Relaxed structures: BaSn3O4

In BaSn3O4, every Ba atom was replaced by Ca, Sr or Cd. Each began in the structure of BaSn3O4, and the atoms and the lattice relaxed within its symmetry.

BaSn3O4 (Cm), unstable to distortion according to a learned potential, relaxed in vdW-DF-cx (SIESTA):
{"group": "Cm", "cell": {"a": 5.145, "b": 4.882, "c": 11.435, "beta": 91.85}, "sites": [["Ba", "2a", 0.4592, 0.5, 0.5151], ["O", "2a", 0.041, 0.5, 0.9595], ["O", "2a", 0.0717, 0, 0.8109], ["O", "2a", 0.4053, 0.5, 0.2906], ["O", "2a", 0.4509, 0, 0.4512], ["Sn", "2a", 0.091, 0, 0.0144], ["Sn", "2a", 0.4849, 0, 0.264], ["Sn", "2a", 0.4959, 0, 0.7774]]}

CaSn3O4 (Cm), unstable to distortion according to a learned potential, relaxed in vdW-DF-cx (SIESTA):
{"group": "Cm", "cell": {"a": 4.824, "b": 4.735, "c": 11.822, "beta": 96.02}, "sites": [["Ca", "2a", 0.3791, 0.5, 0.5099], ["O", "2a", 0.0998, 0.5, 0.0499], ["O", "2a", 0.1362, 0, 0.1816], ["O", "2a", 0.3812, 0, 0.5332], ["O", "2a", 0.4105, 0.5, 0.6965], ["Sn", "2a", 0.0507, 0, 0.9908], ["Sn", "2a", 0.0962, 0.5, 0.2291], ["Sn", "2a", 0.4463, 0, 0.726]]}

SrSn3O4 (Cm), unstable to distortion according to a learned potential, relaxed in vdW-DF-cx (SIESTA):
{"group": "Cm", "cell": {"a": 5.04, "b": 4.829, "c": 11.446, "beta": 90.84}, "sites": [["O", "2a", 0.1038, 0.5, 0.0446], ["O", "2a", 0.1121, 0, 0.1858], ["O", "2a", 0.3943, 0.5, 0.7055], ["O", "2a", 0.4211, 0, 0.538], ["Sn", "2a", 0.0403, 0, 0.9876], ["Sn", "2a", 0.0426, 0.5, 0.2262], ["Sn", "2a", 0.4602, 0, 0.7306], ["Sr", "2a", 0.4256, 0.5, 0.4987]]}

CdSn3O4 (Cm), unstable to distortion according to a learned potential, relaxed in vdW-DF-cx (SIESTA) (doubtful: it relaxed to a cell whose proportions differ from the given one's by over 8%):
{"group": "Cm", "cell": {"a": 4.761, "b": 4.703, "c": 11.539, "beta": 100.1}, "sites": [["Cd", "2a", 0.3273, 0.5, 0.4943], ["O", "2a", 0.1157, 0.5, 0.056], ["O", "2a", 0.1754, 0, 0.193], ["O", "2a", 0.3353, 0, 0.5283], ["O", "2a", 0.3962, 0.5, 0.6911], ["Sn", "2a", 0.0679, 0, 0.9912], ["Sn", "2a", 0.1539, 0.5, 0.2404], ["Sn", "2a", 0.4282, 0, 0.7226]]}

SrSn3O4 (Cm), held on the lattice of BaSn3O4, relaxed in rev-vdW-DF2 (VASP):
{"group": "Cm", "cell": {"a": 5.255, "b": 4.851, "c": 11.598, "beta": 90.97}, "sites": [["O", "2a", 0.0467, 0.5, 0.9527], ["O", "2a", 0.1108, 0, 0.811], ["O", "2a", 0.3685, 0.5, 0.2996], ["O", "2a", 0.4248, 0, 0.4625], ["Sn", "2a", 0.0152, 0.5, 0.7737], ["Sn", "2a", 0.1341, 0, 0.0067], ["Sn", "2a", 0.4653, 0, 0.2754], ["Sr", "2a", 0.4346, 0.5, 0.5015]]}

SrSn3O4 (Cm), held on the lattice of BaSn3O4, relaxed in vdW-DF-cx (SIESTA):
{"group": "Cm", "cell": {"a": 5.146, "b": 4.882, "c": 11.437, "beta": 91.84}, "sites": [["O", "2a", 0.0501, 0.5, 0.9563], ["O", "2a", 0.087, 0, 0.8079], ["O", "2a", 0.39, 0.5, 0.2968], ["O", "2a", 0.4395, 0, 0.4651], ["Sn", "2a", 0.0123, 0.5, 0.7722], ["Sn", "2a", 0.1081, 0, 0.0088], ["Sn", "2a", 0.4667, 0, 0.2729], ["Sr", "2a", 0.4463, 0.5, 0.5031]]}
